Monoclinic Sn3Pb3S2Se4 from first principles

Sn3Pb3S2Se4 was built from Pb3SSe2 (Immm) by replacing 50% of the Pb by Sn in an ordered pattern.

Method
Our DFT code relaxed the cell in PBEsol, with our DFT code's soft PAW datasets, plane waves to 420 eV, Gaussian smearing of 0.02 eV. A copy was also relaxed with the machine-learned potential PET-OMAD-S and r2SCAN (VASP).

Computing times, on virtual CPUs of a shared AMD EPYC server
Method | k-points | One run
PBEsol (our DFT code) | 4×4×4 | 63 s on 1 CPU
r2SCAN (VASP) | 4×4×4 | not given
HISS (our DFT code) | 2×2×2 | 2 min on 1 CPU
HSE06 (PySCF) | 2×2×2 | not given
PET-OMAD-S | n/a | under 1 s on 1 CPU
One run is the wall time to compute the 12-atom cell from scratch, at fixed geometry with those k-points, plus any analysis of its bands, orbitals and charges, which differs between methods.

The formation energy's elemental references include the S8 molecule.

Structure
The crystal is monoclinic (C2). Its primitive cell in extended XYZ format, in Å:
12
Lattice="-2.1046 -2.9773 -6.3136 2.1046 2.9773 -6.3136 4.2089 -5.9545 0" pbc="T T T"
S 2.056 -5.954 -6.289
S 2.153 0 -6.289
Se 4.182 -2.98 -4.158
Se 0.027 -2.974 -4.158
Se 4.228 -2.941 -8.519
Se -0.019 -3.014 -8.519
Pb 0 0 -12.614
Pb 2.104 -2.977 -6.329
Pb 0 0 -8.315
Sn 2.104 -2.977 -1.994
Sn 0 0 -4.292
Sn 2.104 -2.977 -10.602

Properties
Property | Method and value
Formation energy (eV/atom) | PBEsol gives −0.496, PET-OMAD-S gives −0.490, r2SCAN gives −0.535
Volume per atom (Å³) | PBEsol gives 26.37, PET-OMAD-S gives 26.43, r2SCAN gives 27.79
Bulk modulus (GPa) | PBEsol gives 56, PET-OMAD-S gives 51
Shear modulus (GPa) | PBEsol gives 31, PET-OMAD-S gives 23
Debye temperature from elasticity (K) | PBEsol gives 231, PET-OMAD-S gives 200

It has no band gap in PBEsol.

Stability
The polar vibrations of monochalcogenides of Ge, Sn or Pb are sensitive to the pseudopotential, the basis and, with a narrow gap or none, the k-mesh. Under one functional, two programs can differ on them by tens of cm⁻¹, and even on whether the cell is stable, so a difference between methods needn't come from the functional. At 0 K, PBEsol finds no imaginary vibration at the zone centre.